Relaxed structures: NbW4MoC6

In NbW4MoC6, every W atom was replaced by V, Cr or Ru. Each began in the structure of NbW4MoC6, and the atoms and the lattice relaxed within its symmetry.

NbCr4MoC6 (P-6m2), held on the lattice of NbW4MoC6, relaxed in PBEsol (GPAW):
{"group": "P-6m2", "cell": {"a": 2.915, "c": 16.993}, "sites": [["C", "2i", "2/3", "1/3", 0.0878], ["C", "2i", "2/3", "1/3", 0.2462], ["C", "2i", "2/3", "1/3", 0.4038], ["Cr", "2g", 0, 0, 0.1679], ["Cr", "2g", 0, 0, 0.3282], ["Mo", "1a", 0, 0, 0], ["Nb", "1b", 0, 0, 0.5]]}
